Relaxed structures: ScZrGa4

In ScZrGa4, one Zr atom in 4 was replaced by Ti or W. All runs used one cell of 24 atoms, in which the atoms and the lattice relaxed.

ScZrGa4 (F-43m), relaxed in PBEsol:
{"group": "F-43m", "cell": {"a": 7.381}, "sites": [["Ga", "16e", 0.125, 0.125, 0.625], ["Sc", "4a", 0, 0, 0], ["Zr", "4c", 0.25, 0.25, 0.25]]}

ScZrGa4 (F-43m), relaxed in r2SCAN+D3(BJ):
{"group": "F-43m", "cell": {"a": 7.383}, "sites": [["Ga", "16e", 0.125, 0.125, 0.625], ["Sc", "4a", 0, 0, 0], ["Zr", "4c", 0.25, 0.25, 0.25]]}

ScZrGa4 (F-43m), relaxed in HSE06:
{"group": "F-43m", "cell": {"a": 7.447}, "sites": [["Ga", "16e", 0.125, 0.125, 0.625], ["Sc", "4a", 0, 0, 0], ["Zr", "4c", 0.25, 0.25, 0.25]]}

ScZrGa4 (F-43m), relaxed in HSEsol:
{"group": "F-43m", "cell": {"a": 7.375}, "sites": [["Ga", "16e", 0.125, 0.125, 0.625], ["Sc", "4a", 0, 0, 0], ["Zr", "4c", 0.25, 0.25, 0.25]]}

Ti substituting for Zr in ScZrGa4 (F-43m), 1 in 4, relaxed in r2SCAN:
{"group": "P-43m", "cell": {"a": 7.399}, "sites": [["Ga", "4e", 0.375, 0.375, 0.375], ["Ga", "12i", 0.1245, 0.1245, 0.3738], ["Sc", "4e", 0.2473, 0.2473, 0.7527], ["Ti", "1a", 0, 0, 0], ["Zr", "3c", 0, 0.5, 0.5]]}

Ti substituting for Zr in ScZrGa4 (F-43m), 1 in 4, relaxed in PBEsol:
{"group": "P-43m", "cell": {"a": 7.355}, "sites": [["Ga", "4e", 0.375, 0.375, 0.375], ["Ga", "12i", 0.1245, 0.1245, 0.3739], ["Sc", "4e", 0.2475, 0.2475, 0.7525], ["Ti", "1a", 0, 0, 0], ["Zr", "3c", 0, 0.5, 0.5]]}

Ti substituting for Zr in ScZrGa4 (F-43m), 1 in 4, relaxed in r2SCAN+D3(BJ):
{"group": "P-43m", "cell": {"a": 7.354}, "sites": [["Ga", "4e", 0.375, 0.375, 0.375], ["Ga", "12i", 0.1245, 0.1245, 0.3738], ["Sc", "4e", 0.2474, 0.2474, 0.7526], ["Ti", "1a", 0, 0, 0], ["Zr", "3c", 0, 0.5, 0.5]]}

Ti substituting for Zr in ScZrGa4 (F-43m), 1 in 4, relaxed in HSE06:
{"group": "P-43m", "cell": {"a": 7.419}, "sites": [["Ga", "4e", 0.3749, 0.3749, 0.3749], ["Ga", "12i", 0.1246, 0.1246, 0.3738], ["Sc", "4e", 0.2471, 0.2471, 0.7529], ["Ti", "1a", 0, 0, 0], ["Zr", "3c", 0, 0.5, 0.5]]}

Ti substituting for Zr in ScZrGa4 (F-43m), 1 in 4, relaxed in HSEsol:
{"group": "P-43m", "cell": {"a": 7.345}, "sites": [["Ga", "4e", 0.3749, 0.3749, 0.3749], ["Ga", "12i", 0.1245, 0.1245, 0.3738], ["Sc", "4e", 0.2472, 0.2472, 0.7528], ["Ti", "1a", 0, 0, 0], ["Zr", "3c", 0, 0.5, 0.5]]}

W substituting for Zr in ScZrGa4 (F-43m), 1 in 4, relaxed in r2SCAN:
{"group": "P-43m", "cell": {"a": 7.374}, "sites": [["Ga", "4e", 0.3753, 0.3753, 0.3753], ["Ga", "12i", 0.1255, 0.1255, 0.3751], ["Sc", "4e", 0.2421, 0.2421, 0.7579], ["W", "1a", 0, 0, 0], ["Zr", "3c", 0, 0.5, 0.5]]}

W substituting for Zr in ScZrGa4 (F-43m), 1 in 4, relaxed in PBEsol:
{"group": "P-43m", "cell": {"a": 7.331}, "sites": [["Ga", "4e", 0.3752, 0.3752, 0.3752], ["Ga", "12i", 0.1253, 0.1253, 0.375], ["Sc", "4e", 0.2427, 0.2427, 0.7573], ["W", "1a", 0, 0, 0], ["Zr", "3c", 0, 0.5, 0.5]]}

W substituting for Zr in ScZrGa4 (F-43m), 1 in 4, relaxed in r2SCAN+D3(BJ):
{"group": "P-43m", "cell": {"a": 7.33}, "sites": [["Ga", "4e", 0.3752, 0.3752, 0.3752], ["Ga", "12i", 0.1254, 0.1254, 0.375], ["Sc", "4e", 0.2425, 0.2425, 0.7575], ["W", "1a", 0, 0, 0], ["Zr", "3c", 0, 0.5, 0.5]]}

W substituting for Zr in ScZrGa4 (F-43m), 1 in 4, relaxed in HSE06:
{"group": "P-43m", "cell": {"a": 7.393}, "sites": [["Ga", "4e", 0.3753, 0.3753, 0.3753], ["Ga", "12i", 0.1257, 0.1257, 0.3754], ["Sc", "4e", 0.2417, 0.2417, 0.7583], ["W", "1a", 0, 0, 0], ["Zr", "3c", 0, 0.5, 0.5]]}

W substituting for Zr in ScZrGa4 (F-43m), 1 in 4, relaxed in HSEsol:
{"group": "P-43m", "cell": {"a": 7.321}, "sites": [["Ga", "4e", 0.3753, 0.3753, 0.3753], ["Ga", "12i", 0.1255, 0.1255, 0.3752], ["Sc", "4e", 0.2422, 0.2422, 0.7578], ["W", "1a", 0, 0, 0], ["Zr", "3c", 0, 0.5, 0.5]]}
